Relaxed structures: GaAl3As2PSb

In GaAl3As2PSb, every Al atom was replaced by B or In. Each began in the structure of GaAl3As2PSb, and the atoms and the lattice relaxed within its symmetry.

GaAl3As2PSb (Cm), relaxed in r2SCAN (our DFT code):
{"group": "Cm", "cell": {"a": 8.128, "b": 8.135, "c": 5.744, "beta": 90.05}, "sites": [["Al", "2a", 0.4865, 0.5, 0.5053], ["Al", "4b", 0.251, 0.2644, 0.9955], ["As", "4b", 0.0011, 0.2498, 0.7505], ["Ga", "2a", 0.0106, 0.5, 0.5032], ["P", "2a", 0.2499, 0.5, 0.2513], ["Sb", "2a", 0.2489, 0, 0.2482]]}

GaAl3As2PSb (Cm), relaxed in r2SCAN+rVV10 (our DFT code):
{"group": "Cm", "cell": {"a": 8.106, "b": 8.113, "c": 5.728, "beta": 90.04}, "sites": [["Al", "2a", 0.4864, 0.5, 0.5055], ["Al", "4b", 0.251, 0.2645, 0.9954], ["As", "4b", 0.0011, 0.2499, 0.7504], ["Ga", "2a", 0.0105, 0.5, 0.5032], ["P", "2a", 0.2498, 0.5, 0.2515], ["Sb", "2a", 0.2489, 0, 0.2481]]}

GaAl3As2PSb (Cm), relaxed in HSE12s (VASP):
{"group": "Cm", "cell": {"a": 8.11, "b": 8.117, "c": 5.731, "beta": 90.05}, "sites": [["Al", "2a", 0.4865, 0.5, 0.5054], ["Al", "4b", 0.2509, 0.2643, 0.9954], ["As", "4b", 0.0009, 0.2496, 0.7508], ["Ga", "2a", 0.0108, 0.5, 0.5033], ["P", "2a", 0.2503, 0.5, 0.2508], ["Sb", "2a", 0.2487, 0, 0.2481]]}

GaB3As2PSb (Cm), relaxed in PBEsol (our DFT code):
{"group": "Cm", "cell": {"a": 7.167, "b": 7.146, "c": 5.042, "beta": 90.61}, "sites": [["As", "4b", 0.4957, 0.2675, 0.7658], ["B", "2a", 0.4847, 0.5, 0.5004], ["B", "4b", 0.2501, 0.2647, 0.9983], ["Ga", "2a", 0.0213, 0.5, 0.5058], ["P", "2a", 0.2667, 0.5, 0.227], ["Sb", "2a", 0.2358, 0, 0.2388]]}

GaB3As2PSb (Cm), relaxed in HSE06 (our DFT code):
{"group": "Cm", "cell": {"a": 7.179, "b": 7.165, "c": 5.06, "beta": 90.53}, "sites": [["As", "4b", 0.4966, 0.2661, 0.7654], ["B", "2a", 0.4855, 0.5, 0.5016], ["B", "4b", 0.2501, 0.2645, 0.9982], ["Ga", "2a", 0.0191, 0.5, 0.5042], ["P", "2a", 0.2665, 0.5, 0.2293], ["Sb", "2a", 0.2353, 0, 0.2376]]}

GaB3As2PSb (Cm), relaxed in HSE12s (VASP):
{"group": "Cm", "cell": {"a": 7.162, "b": 7.149, "c": 5.048, "beta": 90.56}, "sites": [["As", "4b", 0.4966, 0.2661, 0.7653], ["B", "2a", 0.4853, 0.5, 0.5019], ["B", "4b", 0.2502, 0.2648, 0.9979], ["Ga", "2a", 0.0191, 0.5, 0.5047], ["P", "2a", 0.2664, 0.5, 0.2294], ["Sb", "2a", 0.2355, 0, 0.2377]]}

GaB3As2PSb (Cm), relaxed in LDA (CP2K):
{"group": "Cm", "cell": {"a": 7.122, "b": 7.099, "c": 5.008, "beta": 90.57}, "sites": [["As", "4b", 0.4959, 0.2677, 0.7658], ["B", "2a", 0.4849, 0.5, 0.4996], ["B", "4b", 0.2501, 0.2646, 0.9986], ["Ga", "2a", 0.0205, 0.5, 0.5057], ["P", "2a", 0.2666, 0.5, 0.2273], ["Sb", "2a", 0.2361, 0, 0.2385]]}

GaIn3As2PSb (Cm), relaxed in r2SCAN (our DFT code):
{"group": "Cm", "cell": {"a": 8.579, "b": 8.571, "c": 6.056, "beta": 90.35}, "sites": [["As", "4b", 0.0004, 0.2604, 0.2602], ["Ga", "2a", 0.0134, 0.5, 0.4967], ["In", "2a", 0.4874, 0.5, 0.4965], ["In", "4b", 0.2485, 0.2616, 0.004], ["P", "2a", 0.2404, 0.5, 0.7392], ["Sb", "2a", 0.2609, 0, 0.7393]]}

GaIn3As2PSb (Cm), relaxed in PBEsol (our DFT code):
{"group": "Cm", "cell": {"a": 8.55, "b": 8.541, "c": 6.029, "beta": 90.43}, "sites": [["As", "4b", 0.0003, 0.2602, 0.26], ["Ga", "2a", 0.0138, 0.5, 0.4966], ["In", "2a", 0.487, 0.5, 0.4968], ["In", "4b", 0.2483, 0.2618, 0.0038], ["P", "2a", 0.2408, 0.5, 0.7396], ["Sb", "2a", 0.2613, 0, 0.7393]]}

GaIn3As2PSb (Cm), relaxed in LDA (GPAW):
{"group": "Cm", "cell": {"a": 8.459, "b": 8.453, "c": 5.969, "beta": 90.34}, "sites": [["As", "4b", 0.0004, 0.2593, 0.2591], ["Ga", "2a", 0.0124, 0.5, 0.4966], ["In", "2a", 0.4874, 0.5, 0.4969], ["In", "4b", 0.2488, 0.2618, 0.0037], ["P", "2a", 0.2415, 0.5, 0.7406], ["Sb", "2a", 0.2603, 0, 0.7402]]}

GaIn3As2PSb (Cm), relaxed in r2SCAN+rVV10 (our DFT code):
{"group": "Cm", "cell": {"a": 8.543, "b": 8.534, "c": 6.031, "beta": 90.37}, "sites": [["As", "4b", 0.0004, 0.2605, 0.2602], ["Ga", "2a", 0.0135, 0.5, 0.4967], ["In", "2a", 0.4873, 0.5, 0.4964], ["In", "4b", 0.2485, 0.2617, 0.0041], ["P", "2a", 0.2404, 0.5, 0.7391], ["Sb", "2a", 0.2611, 0, 0.7392]]}

GaIn3As2PSb (Cm), relaxed in HSE06 (our DFT code):
{"group": "Cm", "cell": {"a": 8.582, "b": 8.567, "c": 6.057, "beta": 90.38}, "sites": [["As", "4b", 0.0004, 0.2599, 0.2596], ["Ga", "2a", 0.0133, 0.5, 0.4969], ["In", "2a", 0.4873, 0.5, 0.4969], ["In", "4b", 0.2485, 0.2613, 0.0038], ["P", "2a", 0.241, 0.5, 0.7401], ["Sb", "2a", 0.2606, 0, 0.7393]]}

GaIn3As2PSb (Cm), relaxed in HSE12s (VASP):
{"group": "Cm", "cell": {"a": 8.552, "b": 8.536, "c": 6.035, "beta": 90.38}, "sites": [["As", "4b", 0.0004, 0.2599, 0.2596], ["Ga", "2a", 0.0134, 0.5, 0.4966], ["In", "2a", 0.4874, 0.5, 0.4966], ["In", "4b", 0.2485, 0.2611, 0.0041], ["P", "2a", 0.241, 0.5, 0.7401], ["Sb", "2a", 0.2606, 0, 0.7393]]}
